Relaxed structures: In2Ga2SSe3

In In2Ga2SSe3, a fraction x of the S atoms was replaced by Te. Every composition used one cell of 24 atoms with 3 of these sites, and the atoms and the lattice relaxed.

In2Ga2SSe3 (P3m1), relaxed in PBE+D3(BJ) (VASP):
{"group": "P3m1", "cell": {"a": 3.852, "c": 16.358}, "sites": [["Ga", "1a", 0, 0, 0.1641], ["Ga", "1b", "1/3", "2/3", 0.671], ["In", "1a", 0, 0, 0.3242], ["In", "1b", "1/3", "2/3", 0.8314], ["S", "1a", 0, 0, 0.9051], ["Se", "1a", 0, 0, 0.6009], ["Se", "1b", "1/3", "2/3", 0.0941], ["Se", "1b", "1/3", "2/3", 0.4093]]}

In2Ga2TeSe3 (P3m1), relaxed in PBE+D3(BJ) (VASP):
{"group": "P3m1", "cell": {"a": 3.96, "c": 16.738}, "sites": [["Ga", "1a", 0, 0, 0.8279], ["Ga", "1c", "2/3", "1/3", 0.3397], ["In", "1a", 0, 0, 0.671], ["In", "1c", "2/3", "1/3", 0.1834], ["Se", "1a", 0, 0, 0.4051], ["Se", "1c", "2/3", "1/3", 0.5918], ["Se", "1c", "2/3", "1/3", 0.8938], ["Te", "1a", 0, 0, 0.0872]]}
